Relaxed structures: CsHgBr3

In CsHgBr3, every Hg atom was replaced by Ca, Ge, Sn or Pb. Each began in the structure of CsHgBr3, and the atoms and the lattice relaxed within its symmetry.

CsHgBr3 (Pm-3m), relaxed in PBE (ABINIT):
{"group": "Pm-3m", "cell": {"a": 5.676}, "sites": [["Br", "3c", 0, 0.5, 0.5], ["Cs", "1a", 0, 0, 0], ["Hg", "1b", 0.5, 0.5, 0.5]]}

CsCaBr3 (Pm-3m), relaxed in PBEsol (GPAW):
{"group": "Pm-3m", "cell": {"a": 5.649}, "sites": [["Br", "3c", 0, 0.5, 0.5], ["Ca", "1b", 0.5, 0.5, 0.5], ["Cs", "1a", 0, 0, 0]]}

CsCaBr3 (Pm-3m), relaxed in LAK (VASP):
{"group": "Pm-3m", "cell": {"a": 5.701}, "sites": [["Br", "3c", 0, 0.5, 0.5], ["Ca", "1b", 0.5, 0.5, 0.5], ["Cs", "1a", 0, 0, 0]]}

CsGeBr3 (Pm-3m), unstable to distortion according to a learned potential, relaxed in PBE (ABINIT):
{"group": "Pm-3m", "cell": {"a": 5.598}, "sites": [["Br", "3c", 0, 0.5, 0.5], ["Cs", "1a", 0, 0, 0], ["Ge", "1b", 0.5, 0.5, 0.5]]}

CsGeBr3 (Pm-3m), unstable to distortion according to a learned potential, relaxed in LAK (VASP):
{"group": "Pm-3m", "cell": {"a": 5.599}, "sites": [["Br", "3c", 0, 0.5, 0.5], ["Cs", "1a", 0, 0, 0], ["Ge", "1b", 0.5, 0.5, 0.5]]}

CsSnBr3 (Pm-3m), unstable to distortion according to a learned potential, relaxed in LAK (VASP):
{"group": "Pm-3m", "cell": {"a": 5.878}, "sites": [["Br", "3c", 0, 0.5, 0.5], ["Cs", "1a", 0, 0, 0], ["Sn", "1b", 0.5, 0.5, 0.5]]}

CsPbBr3 (Pm-3m), held on the lattice of CsHgBr3, relaxed in r2SCAN (VASP):
{"group": "Pm-3m", "cell": {"a": 5.61}, "sites": [["Br", "3c", 0, 0.5, 0.5], ["Cs", "1a", 0, 0, 0], ["Pb", "1b", 0.5, 0.5, 0.5]]}

CsPbBr3 (Pm-3m), held on the lattice of CsHgBr3, relaxed in PBEsol (GPAW):
{"group": "Pm-3m", "cell": {"a": 5.551}, "sites": [["Br", "3c", 0, 0.5, 0.5], ["Cs", "1a", 0, 0, 0], ["Pb", "1b", 0.5, 0.5, 0.5]]}

CsPbBr3 (Pm-3m), held on the lattice of CsHgBr3, relaxed in PBE (ABINIT):
{"group": "Pm-3m", "cell": {"a": 5.676}, "sites": [["Br", "3c", 0, 0.5, 0.5], ["Cs", "1a", 0, 0, 0], ["Pb", "1b", 0.5, 0.5, 0.5]]}

CsPbBr3 (Pm-3m), held on the lattice of CsHgBr3, relaxed in LAK (VASP):
{"group": "Pm-3m", "cell": {"a": 5.677}, "sites": [["Br", "3c", 0, 0.5, 0.5], ["Cs", "1a", 0, 0, 0], ["Pb", "1b", 0.5, 0.5, 0.5]]}
